Computed properties of V3TaNb2C6 (P-6)

This crystal was derived from VTaC2 (P-6; itself made from TaN by substitution) by replacing 66.7% of the Ta by Nb in an ordered pattern.

PBEsol: plane-wave DFT (GPAW), gave the structure
PET-OMAD-S: machine-learned potential, relaxed for itself

Computing times, on virtual CPUs of a shared server
Method | k-points | One run
PBEsol (GPAW) | 7×7×6 | 5 min on 2 CPUs
revTPSS (VASP) | 7×7×6 | not given
PET-OMAD-S | n/a | under 1 s on 1 CPU
One run is the wall time to compute the 12-atom cell from scratch, at fixed geometry with those k-points, plus any analysis of its bands, orbitals and charges, which differs between methods.

The density of states is a broadened average over interpolated bands, and can be 20% or more from the value at the Fermi level itself. The formation energy's elemental references include diamond-cubic C.

Formation energy (eV/atom): PBEsol gives 0.001, PET-OMAD-S gives −0.062
Volume per atom (Å³): PBEsol gives 11.04, PET-OMAD-S gives 10.96
Bulk modulus (GPa): PET-OMAD-S gives 256
Density of states within 0.4 eV of E_F (states/eV per atom): PBEsol gives 0.53

It has no band gap in PBEsol.

At 0 K, PET-OMAD-S finds no imaginary vibration in a supercell of 48 atoms.

data_V3TaNb2C6
_symmetry_space_group_name_H-M 'P-6'
_symmetry_Int_Tables_number 174
_cell_length_a 5.14
_cell_length_b 5.14
_cell_length_c 5.791
_cell_angle_alpha 90
_cell_angle_beta 90
_cell_angle_gamma 120
loop_
_atom_site_label
_atom_site_fract_x
_atom_site_fract_y
_atom_site_fract_z
C1 0.0075 0.3852 0.2394
V1 0 0 0.2821
V2 0.3333 0.6667 0
Nb1 0.6667 0.3333 0
Nb2 0.3333 0.6667 0.5
Ta1 0.6667 0.3333 0.5